Relaxed structures: LiNbO3

In LiNbO3, one Li atom in 14 was replaced by Rh, Ta or Re. All runs used one cell of 70 atoms, in which the atoms and the lattice relaxed.

Rh substituting for Li in LiNbO3 (R3c), 1 in 14, spin-polarized, relaxed in r2SCAN:
{"group": "R3", "cell": {"a": 13.632, "c": 13.939}, "sites": [["Li", "3a", 0, 0, 0.4997], ["Li", "9b", 0.0464, 0.8087, 0.6661], ["Li", "9b", 0.0503, 0.8115, 0.1683], ["Li", "9b", 0.1399, 0.4252, 0.498], ["Li", "9b", 0.1415, 0.4273, 0.0023], ["Nb", "3a", 0, 0, 0.2823], ["Nb", "3a", 0, 0, 0.7799], ["Nb", "9b", 0.0451, 0.8076, 0.9498], ["Nb", "9b", 0.0481, 0.81, 0.4484], ["Nb", "9b", 0.1421, 0.4255, 0.7854], ["Nb", "9b", 0.1432, 0.4298, 0.2823], ["O", "9b", 0.0089, 0.3216, 0.7211], ["O", "9b", 0.0152, 0.6807, 0.5533], ["O", "9b", 0.0311, 0.1339, 0.7165], ["O", "9b", 0.0355, 0.4804, 0.5538], ["O", "9b", 0.0453, 0.4572, 0.888], ["O", "9b", 0.0558, 0.1334, 0.386], ["O", "9b", 0.0608, 0.1694, 0.0575], ["O", "9b", 0.0642, 0.4908, 0.2188], ["O", "9b", 0.1248, 0.7514, 0.0513], ["O", "9b", 0.138, 0.1009, 0.8781], ["O", "9b", 0.1406, 0.0792, 0.2196], ["O", "9b", 0.1511, 0.7521, 0.7192], ["O", "9b", 0.1523, 0.7803, 0.3854], ["O", "9b", 0.16, 0.1097, 0.5518], ["Rh", "3a", 0, 0, 0.9859]]}

Rh substituting for Li in LiNbO3 (R3c), 1 in 14, spin-polarized, relaxed in PBEsol:
{"group": "R3", "cell": {"a": 13.593, "c": 13.892}, "sites": [["Li", "3a", 0, 0, 0.5001], ["Li", "9b", 0.0475, 0.2421, 0.1689], ["Li", "9b", 0.0479, 0.239, 0.6634], ["Li", "9b", 0.1411, 0.7131, 0.0007], ["Li", "9b", 0.1435, 0.7153, 0.4971], ["Nb", "3a", 0, 0, 0.2207], ["Nb", "3a", 0, 0, 0.7161], ["Nb", "9b", 0.0467, 0.2372, 0.3838], ["Nb", "9b", 0.0499, 0.2408, 0.8798], ["Nb", "9b", 0.1421, 0.7141, 0.2172], ["Nb", "9b", 0.1427, 0.7112, 0.7153], ["O", "9b", 0.0022, 0.6517, 0.7801], ["O", "9b", 0.0208, 0.3445, 0.9463], ["O", "9b", 0.038, 0.581, 0.282], ["O", "9b", 0.0386, 0.5525, 0.9484], ["O", "9b", 0.0389, 0.9013, 0.1226], ["O", "9b", 0.0504, 0.8894, 0.4486], ["O", "9b", 0.062, 0.9209, 0.7796], ["O", "9b", 0.0663, 0.5821, 0.6136], ["O", "9b", 0.1243, 0.3793, 0.4462], ["O", "9b", 0.1332, 0.0567, 0.614], ["O", "9b", 0.1342, 0.0314, 0.2848], ["O", "9b", 0.1476, 0.3693, 0.7798], ["O", "9b", 0.1574, 0.3978, 0.1155], ["O", "9b", 0.1643, 0.0577, 0.9437], ["Rh", "3a", 0, 0, 0.019]]}

Ta substituting for Li in LiNbO3 (R3c), 1 in 14, spin-polarized, relaxed in PBEsol (doubtful):
{"group": "R3", "cell": {"a": 13.666, "c": 13.913}, "sites": [["Li", "3a", 0, 0, 0.4969], ["Li", "9b", 0.0466, 0.235, 0.657], ["Li", "9b", 0.0515, 0.2373, 0.1613], ["Li", "9b", 0.1448, 0.7153, 0.4947], ["Li", "9b", 0.1449, 0.7126, 0.9974], ["Nb", "3a", 0, 0, 0.2241], ["Nb", "3a", 0, 0, 0.715], ["Nb", "9b", 0.0522, 0.2447, 0.3794], ["Nb", "9b", 0.0565, 0.2487, 0.8735], ["Nb", "9b", 0.1307, 0.7136, 0.7081], ["Nb", "9b", 0.1488, 0.7173, 0.21], ["O", "9b", 0.0023, 0.6527, 0.7853], ["O", "9b", 0.0181, 0.3399, 0.9545], ["O", "9b", 0.0285, 0.9073, 0.1102], ["O", "9b", 0.0363, 0.578, 0.2824], ["O", "9b", 0.0373, 0.5513, 0.9495], ["O", "9b", 0.0511, 0.8889, 0.4503], ["O", "9b", 0.0639, 0.9232, 0.7868], ["O", "9b", 0.0653, 0.5801, 0.6197], ["O", "9b", 0.1255, 0.3785, 0.454], ["O", "9b", 0.133, 0.0601, 0.6206], ["O", "9b", 0.1342, 0.0296, 0.2836], ["O", "9b", 0.1473, 0.0514, 0.9522], ["O", "9b", 0.1491, 0.3694, 0.7862], ["O", "9b", 0.1584, 0.4023, 0.1187], ["Ta", "3a", 0, 0, 0.0078]]}

Re substituting for Li in LiNbO3 (R3c), 1 in 14, relaxed in r2SCAN:
{"group": "R3", "cell": {"a": 13.495, "c": 14.042}, "sites": [["Li", "3a", 0, 0, 0.4948], ["Li", "9b", 0.0429, 0.8031, 0.1792], ["Li", "9b", 0.0469, 0.8033, 0.6607], ["Li", "9b", 0.1388, 0.4234, 0.4925], ["Li", "9b", 0.1457, 0.4315, 0.0071], ["Nb", "3a", 0, 0, 0.2875], ["Nb", "3a", 0, 0, 0.771], ["Nb", "9b", 0.0436, 0.8213, 0.9563], ["Nb", "9b", 0.0455, 0.8015, 0.4489], ["Nb", "9b", 0.1409, 0.4217, 0.7913], ["Nb", "9b", 0.1426, 0.4301, 0.2799], ["O", "9b", 0.0079, 0.3511, 0.387], ["O", "9b", 0.026, 0.6853, 0.5537], ["O", "9b", 0.0361, 0.1378, 0.7104], ["O", "9b", 0.0408, 0.4828, 0.5532], ["O", "9b", 0.0438, 0.1452, 0.056], ["O", "9b", 0.0485, 0.4618, 0.8858], ["O", "9b", 0.0593, 0.1349, 0.3883], ["O", "9b", 0.0613, 0.4864, 0.2151], ["O", "9b", 0.1228, 0.757, 0.0526], ["O", "9b", 0.1339, 0.0852, 0.8757], ["O", "9b", 0.1429, 0.0811, 0.2247], ["O", "9b", 0.1504, 0.7508, 0.7233], ["O", "9b", 0.1532, 0.7789, 0.3827], ["O", "9b", 0.1613, 0.1104, 0.5501], ["Re", "3a", 0, 0, 0.9728]]}

Re substituting for Li in LiNbO3 (R3c), 1 in 14, relaxed in PBEsol:
{"group": "R3", "cell": {"a": 13.483, "c": 13.977}, "sites": [["Li", "3a", 0, 0, 0.5046], ["Li", "9b", 0.0475, 0.2348, 0.6587], ["Li", "9b", 0.0489, 0.2437, 0.1743], ["Li", "9b", 0.1357, 0.7085, 0.4862], ["Li", "9b", 0.1365, 0.7136, 0.0055], ["Nb", "3a", 0, 0, 0.2277], ["Nb", "3a", 0, 0, 0.7114], ["Nb", "9b", 0.0456, 0.2364, 0.386], ["Nb", "9b", 0.0522, 0.2451, 0.8742], ["Nb", "9b", 0.1343, 0.7117, 0.217], ["Nb", "9b", 0.1548, 0.7099, 0.7092], ["O", "9b", 0.0078, 0.6476, 0.78], ["O", "9b", 0.0183, 0.3416, 0.9472], ["O", "9b", 0.0317, 0.5762, 0.2813], ["O", "9b", 0.0405, 0.5538, 0.9511], ["O", "9b", 0.0491, 0.9151, 0.1241], ["O", "9b", 0.0509, 0.8887, 0.4502], ["O", "9b", 0.0628, 0.9198, 0.7754], ["O", "9b", 0.0673, 0.5833, 0.6099], ["O", "9b", 0.1284, 0.3816, 0.4486], ["O", "9b", 0.1346, 0.0599, 0.612], ["O", "9b", 0.1373, 0.0354, 0.29], ["O", "9b", 0.1432, 0.042, 0.9451], ["O", "9b", 0.1498, 0.3736, 0.7808], ["O", "9b", 0.1537, 0.3955, 0.119], ["Re", "3a", 0, 0, 0.0277]]}
